Relaxed structures: MgSe

In MgSe, one Se atom in 27 was replaced by P, As or I. All runs used one cell of 54 atoms, in which the atoms and the lattice relaxed.

P substituting for Se in MgSe (Fm-3m), 1 in 27, spin-polarized, relaxed in PBE (Quantum ESPRESSO):
{"group": "Fm-3m", "cell": {"a": 16.513}, "sites": [["Mg", "4a", 0, 0, 0], ["Mg", "24e", 0, 0, 0.3384], ["Mg", "32f", 0.1667, 0.1667, 0.3333], ["Mg", "48h", 0, 0.1659, 0.1659], ["P", "4b", 0, 0, 0.5], ["Se", "24e", 0, 0, 0.1675], ["Se", "32f", 0.1668, 0.1668, 0.1668], ["Se", "48i", 0, 0.1672, 0.3328]]}

As substituting for Se in MgSe (Fm-3m), 1 in 27, spin-polarized, relaxed in PBE (Quantum ESPRESSO):
{"group": "Fm-3m", "cell": {"a": 16.536}, "sites": [["As", "4b", 0, 0, 0.5], ["Mg", "4a", 0, 0, 0], ["Mg", "24e", 0, 0, 0.3342], ["Mg", "32f", 0.1667, 0.1667, 0.3333], ["Mg", "48h", 0, 0.1664, 0.1664], ["Se", "24e", 0, 0, 0.1668], ["Se", "32f", 0.1667, 0.1667, 0.1667], ["Se", "48i", 0, 0.1673, 0.3327]]}

I substituting for Se in MgSe (Fm-3m), 1 in 27, relaxed in PBE (Quantum ESPRESSO):
{"group": "Fm-3m", "cell": {"a": 16.633}, "sites": [["I", "4b", 0, 0, 0.5], ["Mg", "4a", 0, 0, 0], ["Mg", "24e", 0, 0, 0.3199], ["Mg", "32f", 0.167, 0.167, 0.333], ["Mg", "48h", 0, 0.1676, 0.1676], ["Se", "24e", 0, 0, 0.1633], ["Se", "32f", 0.1664, 0.1664, 0.1664], ["Se", "48i", 0, 0.1659, 0.3341]]}
